Relaxed structures: CsRbK2Au2Sb2

Biaxial strain was applied to CsRbK2Au2Sb2 in the (001) plane. Positive strain is tensile. Indices refer to the conventional cell of the ordered crystal (Pm). The atoms and the rest of the lattice relaxed, so that the only stress is the imposed one.

CsRbK2Au2Sb2 (Pm), -0.5% biaxial strain in the (001) plane, relaxed in r2SCAN:
{"group": "Pm", "cell": {"a": 6.532, "b": 6.88, "c": 7.009, "beta": 108.67}, "sites": [["Au", "2c", 0.6833, 0.2533, 0.3243], ["Cs", "1a", 0.1569, 0, 0.1798], ["K", "1a", 0.4977, 0, 0.8556], ["K", "1b", 0.1788, 0.5, 0.478], ["Rb", "1b", 0.837, 0.5, 0.8056], ["Sb", "1a", 0.9052, 0, 0.5997], ["Sb", "1b", 0.4263, 0.5, 0.0641]]}

CsRbK2Au2Sb2 (Pm), -0.5% biaxial strain in the (001) plane, relaxed in PBEsol:
{"group": "Pm", "cell": {"a": 6.509, "b": 6.676, "c": 6.912, "beta": 108.12}, "sites": [["Au", "2c", 0.6824, 0.2532, 0.324], ["Cs", "1a", 0.1554, 0, 0.1751], ["K", "1a", 0.4993, 0, 0.8481], ["K", "1b", 0.1809, 0.5, 0.4831], ["Rb", "1b", 0.8362, 0.5, 0.8132], ["Sb", "1a", 0.9132, 0, 0.6013], ["Sb", "1b", 0.4189, 0.5, 0.0627]]}

CsRbK2Au2Sb2 (Pm), -1% biaxial strain in the (001) plane, relaxed in r2SCAN:
{"group": "Pm", "cell": {"a": 6.499, "b": 6.845, "c": 7.048, "beta": 108.47}, "sites": [["Au", "2c", 0.6832, 0.2536, 0.3252], ["Cs", "1a", 0.1533, 0, 0.1787], ["K", "1a", 0.4962, 0, 0.8561], ["K", "1b", 0.1821, 0.5, 0.4775], ["Rb", "1b", 0.8387, 0.5, 0.8047], ["Sb", "1a", 0.9046, 0, 0.6002], ["Sb", "1b", 0.4273, 0.5, 0.0637]]}

CsRbK2Au2Sb2 (Pm), -1% biaxial strain in the (001) plane, relaxed in PBEsol:
{"group": "Pm", "cell": {"a": 6.476, "b": 6.643, "c": 6.949, "beta": 107.91}, "sites": [["Au", "2c", 0.6824, 0.2533, 0.3248], ["Cs", "1a", 0.1518, 0, 0.1742], ["K", "1a", 0.4978, 0, 0.8486], ["K", "1b", 0.1839, 0.5, 0.4825], ["Rb", "1b", 0.8378, 0.5, 0.8122], ["Sb", "1a", 0.9127, 0, 0.6018], ["Sb", "1b", 0.4199, 0.5, 0.0624]]}

CsRbK2Au2Sb2 (Pm), -1.5% biaxial strain in the (001) plane, relaxed in r2SCAN:
{"group": "Pm", "cell": {"a": 6.467, "b": 6.81, "c": 7.087, "beta": 108.27}, "sites": [["Au", "2c", 0.683, 0.2538, 0.3261], ["Cs", "1a", 0.1497, 0, 0.1775], ["K", "1a", 0.4947, 0, 0.8565], ["K", "1b", 0.1854, 0.5, 0.477], ["Rb", "1b", 0.8405, 0.5, 0.804], ["Sb", "1a", 0.904, 0, 0.6006], ["Sb", "1b", 0.4284, 0.5, 0.0635]]}

CsRbK2Au2Sb2 (Pm), -1.5% biaxial strain in the (001) plane, relaxed in PBEsol:
{"group": "Pm", "cell": {"a": 6.444, "b": 6.609, "c": 6.988, "beta": 107.72}, "sites": [["Au", "2c", 0.6823, 0.2536, 0.3256], ["Cs", "1a", 0.1482, 0, 0.1731], ["K", "1a", 0.4964, 0, 0.8492], ["K", "1b", 0.187, 0.5, 0.482], ["Rb", "1b", 0.8393, 0.5, 0.8114], ["Sb", "1a", 0.9123, 0, 0.6022], ["Sb", "1b", 0.4208, 0.5, 0.0622]]}

CsRbK2Au2Sb2 (Pm), -1.5% biaxial strain in the (001) plane, other dimensions held, relaxed in r2SCAN:
{"group": "Pm", "cell": {"a": 6.467, "b": 6.81, "c": 6.96, "beta": 108.61}, "sites": [["Au", "2c", 0.6836, 0.2544, 0.3242], ["Cs", "1a", 0.1557, 0, 0.1797], ["K", "1a", 0.4974, 0, 0.855], ["K", "1b", 0.1825, 0.5, 0.4797], ["Rb", "1b", 0.8363, 0.5, 0.8063], ["Sb", "1a", 0.9072, 0, 0.602], ["Sb", "1b", 0.4224, 0.5, 0.0602]]}

CsRbK2Au2Sb2 (Pm), -1.5% biaxial strain in the (001) plane, other dimensions held, relaxed in PBEsol:
{"group": "Pm", "cell": {"a": 6.444, "b": 6.609, "c": 6.865, "beta": 108.05}, "sites": [["Au", "2c", 0.6828, 0.2546, 0.324], ["Cs", "1a", 0.1537, 0, 0.1752], ["K", "1a", 0.4985, 0, 0.8474], ["K", "1b", 0.1849, 0.5, 0.4845], ["Rb", "1b", 0.8358, 0.5, 0.814], ["Sb", "1a", 0.9149, 0, 0.6037], ["Sb", "1b", 0.4152, 0.5, 0.0586]]}
